InSeO3Cl (P21/m)

InSeO3Cl was derived from InSeO3F (P-1) by replacing F by Cl.

How was it computed?
We optimised the atoms and lattice with plane-wave PBEsol in GPAW, keeping the symmetry. We then ran the hybrid HSE06 (VASP) and r2SCAN (VASP) on the result. For comparison we relaxed it with the machine-learned potential SevenNet-0.

Computing times, on virtual CPUs of a shared Intel Xeon server
Method | k-points | One run
PBEsol (GPAW) | 6×4×4 | 3.1 min on 6 CPUs
r2SCAN (VASP) | 6×4×4 | not given
B1WC (VASP) | 3×2×2 | not given
HSE06 (VASP) | 3×2×2 | not given
SevenNet-0 | n/a | under 1 s on 1 CPU
One run is the wall time to compute the 12-atom cell from scratch, at fixed geometry with those k-points, plus any analysis of its bands, orbitals and charges, which differs between methods.

The cell's proportions changed by 29% as it relaxed.

What does the calculation predict?
Band gap (eV): PBEsol gives 2.59, HSE06 gives 4.12, r2SCAN gives 3.27
Formation energy (eV/atom): PBEsol gives −1.101, SevenNet-0 gives −1.126
Volume per atom (Å³): PBEsol gives 17.99, SevenNet-0 gives 18.71
Bulk modulus (GPa): SevenNet-0 gives 46
Harmonic-mean electron mass (m_e): PBEsol gives 0.451, r2SCAN gives 0.455

In PBEsol the gap is indirect; the valence edge is mainly O p and Cl p.

What is known of its stability?
At 0 K, SevenNet-0 finds no imaginary vibration in a supercell of 24 atoms.

Where are the atoms?
data_InSeO3Cl
_symmetry_space_group_name_H-M 'P21/m'
_symmetry_Int_Tables_number 11
_cell_length_a 5.091
_cell_length_b 6.785
_cell_length_c 6.301
_cell_angle_alpha 90
_cell_angle_beta 97.44
_cell_angle_gamma 90
loop_
_atom_site_label
_atom_site_fract_x
_atom_site_fract_y
_atom_site_fract_z
O1 0.0428 0.0722 0.178
O2 0.1051 0.75 0.4754
Cl1 0.539 0.75 0.1417
Se1 0.1454 0.25 0.371
In1 0.0458 0.75 0.127

In has 2 Cl at 2.50 to 2.59 and 5 O at 2.18 to 2.26 Å; Se has 3 O at 1.70 to 1.74 Å.